ScMoN3 (P4mm)

This crystal was built from LaMoN3 (P4mm) by replacing La by Sc.

PBE: plane-wave DFT (Quantum ESPRESSO), gave the structure
PET-OMat-S: machine-learned potential, relaxed for itself

Computing times, on virtual CPUs of a shared server
Method | k-points | One run
PBE (Quantum ESPRESSO) | 10×10×8 | 2.4 min on 4 CPUs
SCAN (VASP) | 10×10×8 | not given
PET-OMat-S | n/a | under 1 s on 1 CPU
One run is the wall time to compute the 5-atom cell from scratch, at fixed geometry with those k-points, plus any analysis of its bands, orbitals and charges, which differs between methods.

A machine-learned potential finds that this structure, once disturbed, distorts and gains at least 139 meV per atom. The density of states is a broadened average over interpolated bands, and can be 20% or more from the value at the Fermi level itself. The orbitals' densities at the program's own Fermi level add up to more than the PBE density of states. Two such values in three are over 10% too low, and some by half.

Formation energy (eV/atom): PBE gives −0.715, PET-OMat-S gives −0.794
Volume per atom (Å³): PBE gives 13.45, PET-OMat-S gives 13.43
Density of states at E_F (states/eV per atom): PBE gives 0.05

It has no band gap in PBE, and the states at the Fermi level are mainly N p and Mo d.

At 0 K, PET-OMat-S finds it unstable, with imaginary vibration at the zone centre (down to 101i cm⁻¹).

{"space_group": "P4mm (No. 99)", "abc_angstrom": [3.752, 3.752, 4.778], "angles": [90, 90, 90], "sites": [["N", "2c", 0, 0.5, 0.6598], ["N", "1a", 0, 0, 0.169], ["Mo", "1a", 0, 0, 0.8038], ["Sc", "1b", 0.5, 0.5, 0.4439]]}